Relaxed structures: Y3TaO7

In Y3TaO7, a fraction x of the Ta atoms was replaced by Nb. Every composition used one cell of 22 atoms with 2 of these sites, and the atoms and the lattice relaxed.

Y6TaNbO14 (C2/m), unstable to distortion according to a learned potential, relaxed in PBEsol (Quantum ESPRESSO):
{"group": "C2/m", "cell": {"a": 10.423, "b": 7.349, "c": 7.435, "beta": 90.02}, "sites": [["Nb", "2c", 0, 0, 0.5], ["O", "4i", 0.0686, 0, 0.2496], ["O", "4i", 0.1291, 0.5, 0.2501], ["O", "4i", 0.1372, 0.5, 0.7495], ["O", "8j", 0.1246, 0.1982, 0.5322], ["O", "8j", 0.1249, 0.1989, 0.9674], ["Ta", "2a", 0, 0, 0], ["Y", "2b", 0, 0.5, 0], ["Y", "2d", 0, 0.5, 0.5], ["Y", "8j", 0.2322, 0.2321, 0.2499]]}

Y3NbO7 (Cmcm), unstable to distortion according to a learned potential, relaxed in PBEsol (Quantum ESPRESSO):
{"group": "Cmcm", "cell": {"a": 7.343, "b": 10.416, "c": 7.432}, "sites": [["Nb", "4a", 0, 0, 0], ["O", "4c", 0, 0.0692, 0.75], ["O", "4c", 0, 0.363, 0.75], ["O", "4c", 0, 0.3708, 0.25], ["O", "16h", 0.1986, 0.1246, 0.0324], ["Y", "4b", 0, 0.5, 0], ["Y", "8g", 0.2319, 0.2319, 0.75]]}
